Relaxed structures: CdZn3Te4

A uniaxial stress strained CdZn3Te4 along [11-20]. Positive strain is tensile. Indices refer to the conventional cell of the ordered crystal (R3m). On the cubic axes of the simpler crystal in which Zn and Cd aren't told apart, [11-20] is of the type <110>. The atoms and the rest of the lattice relaxed, so that the only stress is the imposed one.

CdZn3Te4 (R3m), relaxed in PBEsol:
{"group": "R3m", "cell": {"a": 4.356, "c": 42.935}, "sites": [["Cd", "3a", 0, 0, 0.1238], ["Te", "3a", 0, 0, 0.0588], ["Te", "3a", 0, 0, 0.3114], ["Te", "3a", 0, 0, 0.5639], ["Te", "3a", 0, 0, 0.8167], ["Zn", "3a", 0, 0, 0.3726], ["Zn", "3a", 0, 0, 0.6251], ["Zn", "3a", 0, 0, 0.8778]]}

CdZn3Te4 (R3m), +1.5% uniaxial strain along [11-20], relaxed in PBEsol:
{"group": "Cm", "cell": {"a": 7.501, "b": 4.422, "c": 14.505, "beta": 100.38}, "sites": [["Cd", "2a", 0.3743, 0.5, 0.6281], ["Te", "2a", 0.184, 0, 0.5503], ["Te", "2a", 0.1896, 0.5, 0.0662], ["Te", "2a", 0.4371, 0, 0.3088], ["Te", "2a", 0.4424, 0.5, 0.8238], ["Zn", "2a", 0.1215, 0, 0.3665], ["Zn", "2a", 0.1269, 0.5, 0.8819], ["Zn", "2a", 0.3742, 0, 0.1245]]}

CdZn3Te4 (R3m), +1.5% uniaxial strain along [11-20], relaxed in r2SCAN:
{"group": "Cm", "cell": {"a": 7.565, "b": 4.459, "c": 14.639, "beta": 100.37}, "sites": [["Cd", "2a", 0.3742, 0.5, 0.628], ["Te", "2a", 0.1838, 0, 0.55], ["Te", "2a", 0.1896, 0.5, 0.0663], ["Te", "2a", 0.4371, 0, 0.3086], ["Te", "2a", 0.4423, 0.5, 0.8239], ["Zn", "2a", 0.1216, 0, 0.3665], ["Zn", "2a", 0.1271, 0.5, 0.8823], ["Zn", "2a", 0.3744, 0, 0.1246]]}

CdZn3Te4 (R3m), +3% uniaxial strain along [11-20], relaxed in PBEsol:
{"group": "Cm", "cell": {"a": 7.457, "b": 4.487, "c": 14.48, "beta": 100.82}, "sites": [["Cd", "2a", 0.3723, 0.5, 0.6276], ["Te", "2a", 0.1847, 0, 0.5507], ["Te", "2a", 0.1906, 0.5, 0.0665], ["Te", "2a", 0.4381, 0, 0.3091], ["Te", "2a", 0.4435, 0.5, 0.824], ["Zn", "2a", 0.1208, 0, 0.3663], ["Zn", "2a", 0.1265, 0.5, 0.8816], ["Zn", "2a", 0.3735, 0, 0.1242]]}

CdZn3Te4 (R3m), +3% uniaxial strain along [11-20], relaxed in r2SCAN:
{"group": "Cm", "cell": {"a": 7.521, "b": 4.524, "c": 14.615, "beta": 100.81}, "sites": [["Cd", "2a", 0.3721, 0.5, 0.6275], ["Te", "2a", 0.1844, 0, 0.5504], ["Te", "2a", 0.1905, 0.5, 0.0665], ["Te", "2a", 0.438, 0, 0.3089], ["Te", "2a", 0.4433, 0.5, 0.8241], ["Zn", "2a", 0.1211, 0, 0.3663], ["Zn", "2a", 0.1267, 0.5, 0.882], ["Zn", "2a", 0.3738, 0, 0.1244]]}

CdZn3Te4 (R3m), +4.5% uniaxial strain along [11-20], relaxed in PBEsol:
{"group": "Cm", "cell": {"a": 7.411, "b": 4.552, "c": 14.456, "beta": 101.29}, "sites": [["Cd", "2a", 0.3704, 0.5, 0.6271], ["Te", "2a", 0.1853, 0, 0.5512], ["Te", "2a", 0.1915, 0.5, 0.0668], ["Te", "2a", 0.439, 0, 0.3095], ["Te", "2a", 0.4446, 0.5, 0.8242], ["Zn", "2a", 0.1202, 0, 0.3661], ["Zn", "2a", 0.126, 0.5, 0.8812], ["Zn", "2a", 0.3729, 0, 0.124]]}

CdZn3Te4 (R3m), +4.5% uniaxial strain along [11-20], relaxed in r2SCAN:
{"group": "Cm", "cell": {"a": 7.477, "b": 4.59, "c": 14.592, "beta": 101.26}, "sites": [["Cd", "2a", 0.3701, 0.5, 0.627], ["Te", "2a", 0.1849, 0, 0.5508], ["Te", "2a", 0.1914, 0.5, 0.0667], ["Te", "2a", 0.439, 0, 0.3092], ["Te", "2a", 0.4442, 0.5, 0.8243], ["Zn", "2a", 0.1207, 0, 0.3662], ["Zn", "2a", 0.1263, 0.5, 0.8817], ["Zn", "2a", 0.3733, 0, 0.1242]]}

CdZn3Te4 (R3m), +4.5% uniaxial strain along [11-20], other dimensions held, relaxed in PBEsol:
{"group": "Cm", "cell": {"a": 7.545, "b": 4.552, "c": 14.531, "beta": 99.97}, "sites": [["Cd", "2a", 0.1297, 0, 0.3732], ["Te", "2a", 0.055, 0, 0.1762], ["Te", "2a", 0.0622, 0.5, 0.6906], ["Te", "2a", 0.3086, 0, 0.9334], ["Te", "2a", 0.315, 0.5, 0.4486], ["Zn", "2a", 0.1264, 0.5, 0.8758], ["Zn", "2a", 0.3728, 0, 0.1187], ["Zn", "2a", 0.3803, 0.5, 0.6334]]}

CdZn3Te4 (R3m), +4.5% uniaxial strain along [11-20], other dimensions held, relaxed in r2SCAN:
{"group": "Cm", "cell": {"a": 7.608, "b": 4.59, "c": 14.664, "beta": 99.96}, "sites": [["Cd", "2a", 0.1303, 0, 0.3733], ["Te", "2a", 0.0549, 0, 0.1761], ["Te", "2a", 0.0622, 0.5, 0.6908], ["Te", "2a", 0.3088, 0, 0.9334], ["Te", "2a", 0.3157, 0.5, 0.449], ["Zn", "2a", 0.1262, 0.5, 0.8756], ["Zn", "2a", 0.3721, 0, 0.1182], ["Zn", "2a", 0.3798, 0.5, 0.6334]]}
